Relaxed structures from a DFT study of interstitial Zn in InN (P63mc)

They can include metastable forms and reference structures, such as a clean host or a free molecule. Learned potentials proposed many of the starting structures, and made any amorphous part.

A periodic cell (In36N36Zn, charge +2), relaxed in r2SCAN:
73
Lattice="10.6423 0 0 5.3212 9.2165 0 0 0 11.4437" pbc="T T T"
Zn 15.954 9.212 1.508
N 10.646 1.934 2.124
N 3.581 2.064 2.132
N 7.063 2.066 2.132
N 5.324 5.077 2.131
N 8.862 5.114 2.143
N 12.423 5.114 2.143
N 6.997 8.25 2.123
N 10.642 8.196 2.144
N 14.284 8.242 2.127
In 10.641 4.089 2.819
In 8.863 7.168 2.817
In 12.419 7.168 2.821
In 5.321 1.027 2.85
In 3.553 4.091 2.85
In 7.09 4.09 2.854
In 1.921 1.107 2.992
In 8.719 1.108 2.996
In 5.322 6.992 2.995
N 5.33 1.035 5.009
N 3.562 4.096 5.01
N 7.096 4.094 5.013
N 10.65 4.083 4.975
N 8.861 7.18 4.974
N 12.438 7.18 4.977
N 1.792 1.034 5.099
N 8.864 1.035 5.1
N 5.329 7.156 5.101
In 10.65 2.068 5.745
In 8.874 5.124 5.669
In 12.426 5.122 5.669
In 7.116 8.188 5.745
In 10.649 8.199 5.669
In 14.186 8.189 5.745
In 3.584 2.068 5.753
In 7.074 2.068 5.758
In 5.329 5.09 5.757
N 8.865 5.115 7.835
N 12.421 5.114 7.835
N 10.642 8.195 7.835
N 7.09 2.048 7.908
N 3.558 2.05 7.903
N 10.644 2.054 7.905
N 5.323 5.108 7.908
N 7.103 8.185 7.905
N 14.184 8.185 7.906
In 1.783 1.026 8.548
In 10.642 4.121 8.524
In 8.893 7.152 8.525
In 12.392 7.152 8.522
In 5.322 1.011 8.571
In 8.866 1.024 8.553
In 3.54 4.099 8.571
In 7.105 4.098 8.57
In 5.323 7.158 8.551
N 1.78 1.025 10.734
N 5.332 1.022 10.738
N 8.89 1.018 10.744
N 3.553 4.101 10.738
N 7.106 4.097 10.737
N 10.648 4.152 10.701
N 8.921 7.142 10.702
N 12.377 7.143 10.699
N 5.331 7.18 10.741
In 10.657 2.14 11.287
In 14.118 8.144 11.284
In 7.182 8.155 11.287
In 3.562 2.054 11.408
In 7.104 2.051 11.408
In 5.331 5.118 11.408
In 8.866 5.116 11.418
In 12.433 5.117 11.418
In 10.649 8.206 11.419

A periodic cell (In70N70Zn, charge +2), relaxed in r2SCAN:
141
Lattice="10.6423 6.1444 -5.7219 3.5474 12.2887 5.7219 12.4161 -3.0722 5.7219" pbc="T T T"
Zn 10.634 6.142 -4.19
N 8.964 5.175 -3.592
N 12.316 5.18 -3.591
N 10.644 8.079 -3.59
In 7.109 4.106 -2.898
In 10.64 3.905 -2.729
In 8.701 7.263 -2.728
In 12.584 7.266 -2.729
N 1.773 1.023 -0.705
N 7.119 4.109 -0.737
N 14.17 4.114 -0.733
N 17.729 4.101 -0.706
N 15.966 7.176 -0.703
N 10.648 10.215 -0.732
N 14.198 10.238 -0.703
N 12.416 13.302 -0.706
N 10.645 4.081 -0.624
N 8.857 7.177 -0.625
N 12.437 7.18 -0.623
In 10.636 2.01 0.034
In 3.56 2.056 -0.027
In 7.103 2.06 -0.024
In 14.185 2.062 -0.026
In 5.335 5.122 -0.024
In 8.862 5.116 0.03
In 12.425 5.12 0.034
In 15.953 5.13 -0.021
In 19.499 5.122 -0.018
In 7.059 8.206 0.034
In 10.647 8.202 0.034
In 14.229 8.216 0.047
In 17.738 8.195 0
In 8.877 11.254 -0.025
In 12.419 11.251 -0.021
In 15.966 11.264 0
In 14.186 14.325 -0.019
N 3.609 2.084 2.143
N 7.116 2.061 2.145
N 14.21 2.064 2.144
N 17.762 2.059 2.146
N 5.342 5.133 2.145
N 15.941 5.132 2.148
N 12.414 11.241 2.148
N 8.892 11.276 2.145
N 10.664 14.354 2.146
N 5.297 -1.009 2.155
N 10.641 2.048 2.185
N 1.774 5.093 2.155
N 8.867 5.12 2.18
N 12.409 5.122 2.186
N 19.449 5.152 2.151
N 7.093 8.193 2.185
N 10.64 8.187 2.186
N 14.192 8.195 2.198
N 17.723 8.199 2.167
N 21.287 8.163 2.158
N 15.961 11.25 2.167
N 19.504 11.262 2.168
N 14.186 14.268 2.15
N 17.712 14.356 2.157
In 15.977 1.029 2.836
In 12.435 1.052 2.822
In 23.061 7.149 2.829
In 7.127 10.244 2.822
In 21.279 10.229 2.843
In 8.879 13.324 2.836
In 19.497 13.316 2.843
In 17.721 16.398 2.828
In 5.366 1.036 2.853
In 8.869 1.023 2.861
In 3.579 4.129 2.853
In 7.096 4.098 2.865
In 10.637 4.097 2.867
In 14.186 4.102 2.861
In 17.689 4.102 2.85
In 5.32 7.17 2.86
In 8.866 7.164 2.867
In 12.417 7.17 2.875
In 15.963 7.168 2.874
In 19.486 7.198 2.862
In 10.645 10.236 2.861
In 14.189 10.242 2.874
In 17.734 10.239 2.863
In 12.396 13.27 2.85
In 15.976 13.278 2.862
N 10.65 -2.052 5.026
N 8.868 1.021 5.028
N 15.976 1.025 5.007
N 12.427 1.092 4.999
N 7.093 4.094 5.029
N 10.637 4.1 5.03
N 14.196 4.104 5.025
N 17.734 4.097 5.017
N 5.319 7.167 5.027
N 8.87 7.16 5.03
N 12.417 7.168 5.042
N 15.968 7.169 5.043
N 19.51 7.164 5.03
N 3.549 10.246 5.024
N 7.159 10.214 4.999
N 10.653 10.241 5.026
N 14.193 10.243 5.043
N 17.737 10.24 5.034
N 21.278 10.225 5.012
N 8.877 13.322 5.007
N 12.416 13.309 5.016
N 15.96 13.314 5.03
N 19.495 13.314 5.011
N 22.997 13.276 4.988
In 12.421 -0.925 5.574
In 5.408 11.219 5.573
In 24.743 14.284 5.567
In 10.627 2.064 5.71
In 14.221 2.068 5.708
In 8.864 5.118 5.72
In 12.414 5.116 5.708
In 15.963 5.122 5.721
In 7.1 8.171 5.709
In 10.637 8.193 5.708
In 14.189 8.193 5.721
In 17.739 8.197 5.722
In 23.049 11.234 5.697
In 8.901 11.282 5.708
In 12.417 11.264 5.721
In 15.968 11.265 5.722
In 19.513 11.267 5.699
In 21.253 14.345 5.697
N 12.41 5.1 7.876
N 15.957 5.108 7.891
N 10.621 8.198 7.876
N 14.178 8.186 7.903
N 17.745 8.188 7.902
N 12.402 11.266 7.892
N 15.963 11.275 7.902
N 19.521 11.271 7.872
In 12.383 7.15 8.529
In 17.749 10.248 8.544
In 14.18 4.082 8.568
In 15.961 7.158 8.55
In 10.625 10.24 8.568
In 14.18 10.244 8.552

A periodic cell (In36N36Zn, charge +2), relaxed in HSE06:
73
Lattice="10.6423 0 0 5.3212 9.2165 0 0 0 11.4437" pbc="T T T"
Zn 15.955 9.211 1.519
N 10.646 1.935 2.122
N 3.581 2.064 2.139
N 7.064 2.065 2.14
N 5.324 5.079 2.14
N 8.864 5.114 2.142
N 12.421 5.115 2.142
N 7 8.248 2.12
N 10.642 8.193 2.142
N 14.282 8.241 2.124
In 10.642 4.092 2.821
In 8.866 7.166 2.82
In 12.417 7.166 2.823
In 5.322 1.024 2.852
In 3.55 4.092 2.852
In 7.092 4.091 2.855
In 1.919 1.105 2.988
In 8.722 1.105 2.993
In 5.321 6.997 2.991
N 5.329 1.033 5.012
N 3.561 4.096 5.012
N 7.097 4.096 5.015
N 10.65 4.085 4.976
N 8.863 7.179 4.975
N 12.437 7.179 4.977
N 1.794 1.035 5.093
N 8.862 1.035 5.095
N 5.329 7.154 5.094
In 10.65 2.067 5.74
In 8.874 5.123 5.675
In 12.426 5.122 5.675
In 7.115 8.189 5.739
In 10.649 8.198 5.674
In 14.185 8.188 5.74
In 3.583 2.068 5.754
In 7.074 2.067 5.757
In 5.328 5.09 5.758
N 8.865 5.114 7.84
N 12.423 5.114 7.839
N 10.643 8.196 7.839
N 7.089 2.049 7.907
N 3.559 2.05 7.903
N 10.644 2.053 7.899
N 5.323 5.107 7.907
N 7.103 8.186 7.899
N 14.185 8.186 7.901
In 1.783 1.026 8.546
In 8.865 1.025 8.55
In 10.644 4.12 8.521
In 5.324 7.159 8.548
In 8.892 7.152 8.521
In 12.394 7.152 8.519
In 5.323 1.012 8.575
In 3.541 4.098 8.574
In 7.104 4.098 8.575
N 1.776 1.022 10.733
N 5.331 1.025 10.742
N 8.89 1.019 10.741
N 3.555 4.1 10.742
N 7.104 4.098 10.742
N 10.649 4.152 10.699
N 8.923 7.142 10.699
N 12.375 7.142 10.697
N 5.33 7.183 10.739
In 10.656 2.143 11.284
In 14.114 8.144 11.28
In 7.185 8.152 11.283
In 3.558 2.052 11.413
In 7.104 2.05 11.414
In 5.33 5.122 11.414
In 8.867 5.117 11.416
In 12.433 5.117 11.416
In 10.649 8.206 11.417

A periodic cell (In36N36Zn, charge +1, net moment 1 μB), relaxed in HSE06:
73
Lattice="10.6423 0 0 5.3212 9.2165 0 0 0 11.4437" pbc="T T T"
Zn 15.955 9.213 1.506
N 10.648 1.938 2.122
N 3.583 2.066 2.139
N 7.065 2.067 2.139
N 5.325 5.08 2.138
N 8.865 5.116 2.145
N 12.422 5.116 2.146
N 10.644 8.195 2.145
N 14.283 8.243 2.125
N 7 8.251 2.12
In 10.643 4.09 2.824
In 8.864 7.169 2.823
In 12.42 7.168 2.826
In 5.322 1.025 2.852
In 3.552 4.093 2.852
In 7.093 4.092 2.855
In 1.919 1.106 2.986
In 8.724 1.107 2.989
In 5.323 6.998 2.987
N 5.329 1.032 5.011
N 3.561 4.095 5.012
N 7.095 4.093 5.015
N 10.649 4.083 4.981
N 8.862 7.177 4.979
N 12.435 7.177 4.982
N 1.794 1.033 5.092
N 8.861 1.034 5.093
N 5.327 7.152 5.092
In 10.649 2.064 5.739
In 8.873 5.122 5.675
In 12.426 5.121 5.674
In 7.113 8.187 5.738
In 10.649 8.197 5.674
In 14.186 8.188 5.739
In 3.583 2.066 5.751
In 7.075 2.065 5.756
In 5.329 5.09 5.755
N 8.866 5.116 7.841
N 12.423 5.114 7.841
N 10.644 8.196 7.841
N 7.09 2.05 7.906
N 3.56 2.052 7.901
N 10.645 2.055 7.899
N 5.325 5.107 7.904
N 7.104 8.186 7.897
N 14.185 8.186 7.9
In 1.784 1.026 8.543
In 8.866 1.025 8.549
In 10.643 4.12 8.526
In 5.324 7.158 8.546
In 8.892 7.153 8.526
In 12.395 7.152 8.524
In 5.323 1.013 8.574
In 3.543 4.098 8.574
In 7.105 4.097 8.573
N 1.78 1.026 10.728
N 5.33 1.021 10.741
N 8.886 1.02 10.737
N 3.55 4.101 10.741
N 7.105 4.098 10.74
N 10.647 4.148 10.703
N 8.915 7.145 10.704
N 12.379 7.145 10.701
N 5.328 7.176 10.733
In 10.655 2.137 11.284
In 14.12 8.147 11.282
In 7.175 8.156 11.284
In 3.56 2.053 11.413
In 7.102 2.05 11.413
In 5.329 5.119 11.413
In 8.866 5.118 11.42
In 12.43 5.118 11.421
In 10.648 8.203 11.421

A periodic cell (In36N36Zn, charge +2), relaxed in DD-RSH-CAM:
73
Lattice="10.6423 0 0 5.3212 9.2165 0 0 0 11.4437" pbc="T T T"
Zn 15.955 9.211 1.509
N 10.646 1.935 2.12
N 3.581 2.064 2.141
N 7.063 2.065 2.141
N 5.324 5.078 2.141
N 8.864 5.114 2.143
N 12.42 5.114 2.143
N 7 8.247 2.118
N 10.642 8.193 2.143
N 14.282 8.241 2.122
In 10.642 4.09 2.82
In 8.865 7.167 2.819
In 12.418 7.167 2.822
In 5.321 1.024 2.852
In 3.55 4.092 2.852
In 7.092 4.091 2.855
In 1.918 1.104 2.988
In 8.722 1.104 2.992
In 5.321 6.998 2.991
N 5.33 1.034 5.013
N 3.562 4.096 5.013
N 7.097 4.096 5.016
N 10.65 4.085 4.976
N 8.863 7.179 4.975
N 12.437 7.179 4.977
N 1.795 1.036 5.094
N 8.862 1.036 5.096
N 5.329 7.153 5.096
In 10.65 2.067 5.74
In 8.874 5.124 5.674
In 12.426 5.122 5.673
In 7.115 8.189 5.739
In 10.649 8.199 5.673
In 14.186 8.189 5.74
In 3.583 2.068 5.755
In 7.074 2.067 5.758
In 5.328 5.091 5.759
N 8.864 5.114 7.84
N 12.424 5.113 7.839
N 10.643 8.197 7.838
N 3.558 2.05 7.905
N 7.089 2.049 7.909
N 10.644 2.053 7.9
N 5.323 5.107 7.909
N 7.103 8.186 7.9
N 14.185 8.185 7.902
In 1.782 1.026 8.546
In 10.644 4.12 8.519
In 5.324 7.159 8.549
In 8.893 7.152 8.519
In 12.393 7.152 8.517
In 5.323 1.012 8.575
In 8.865 1.024 8.551
In 3.541 4.097 8.575
In 7.104 4.098 8.575
N 1.774 1.021 10.735
N 5.331 1.026 10.743
N 8.893 1.017 10.743
N 3.556 4.1 10.743
N 7.104 4.098 10.743
N 10.649 4.159 10.696
N 8.928 7.139 10.696
N 12.37 7.139 10.694
N 5.33 7.187 10.741
In 10.656 2.151 11.282
In 7.192 8.148 11.281
In 14.107 8.14 11.277
In 7.106 2.05 11.415
In 3.557 2.052 11.414
In 5.33 5.124 11.415
In 8.866 5.117 11.417
In 12.433 5.117 11.417
In 10.649 8.206 11.418

A periodic cell (In36N36Zn, charge +1, net moment 1 μB), relaxed in DD-RSH-CAM:
73
Lattice="10.6423 0 0 5.3212 9.2165 0 0 0 11.4437" pbc="T T T"
Zn 15.955 9.213 1.497
N 10.647 1.937 2.119
N 3.582 2.065 2.14
N 7.064 2.067 2.14
N 5.324 5.079 2.139
N 8.865 5.115 2.146
N 12.422 5.116 2.146
N 10.644 8.195 2.146
N 14.284 8.243 2.122
N 7 8.251 2.117
In 10.643 4.088 2.823
In 8.863 7.169 2.822
In 12.421 7.169 2.825
In 5.322 1.025 2.852
In 3.552 4.092 2.852
In 7.092 4.092 2.855
In 1.917 1.106 2.986
In 8.724 1.106 2.99
In 5.323 6.998 2.988
N 5.329 1.033 5.012
N 3.561 4.095 5.013
N 7.095 4.093 5.016
N 10.649 4.083 4.981
N 8.861 7.178 4.979
N 12.436 7.178 4.982
N 1.795 1.034 5.093
N 8.861 1.034 5.095
N 5.328 7.152 5.094
In 10.649 2.064 5.739
In 8.874 5.122 5.673
In 12.426 5.121 5.673
In 7.113 8.188 5.738
In 10.649 8.198 5.673
In 14.186 8.188 5.74
In 3.583 2.066 5.752
In 7.075 2.065 5.757
In 5.329 5.09 5.756
N 8.865 5.115 7.84
N 12.424 5.114 7.84
N 10.644 8.197 7.84
N 7.09 2.049 7.908
N 3.559 2.052 7.902
N 10.645 2.055 7.9
N 5.324 5.108 7.906
N 7.105 8.186 7.899
N 14.184 8.185 7.902
In 1.784 1.026 8.545
In 10.643 4.121 8.524
In 5.323 7.158 8.547
In 8.893 7.152 8.524
In 12.394 7.152 8.522
In 5.323 1.013 8.574
In 8.866 1.024 8.55
In 3.543 4.098 8.575
In 7.104 4.097 8.574
N 1.777 1.024 10.731
N 5.33 1.022 10.742
N 8.889 1.018 10.741
N 3.551 4.101 10.742
N 7.105 4.098 10.741
N 10.647 4.155 10.7
N 8.921 7.142 10.701
N 12.374 7.142 10.698
N 5.328 7.18 10.737
In 10.655 2.146 11.28
In 14.112 8.143 11.279
In 7.183 8.152 11.281
In 7.103 2.05 11.414
In 3.559 2.052 11.414
In 5.329 5.12 11.413
In 8.866 5.118 11.421
In 12.431 5.117 11.421
In 10.648 8.203 11.421
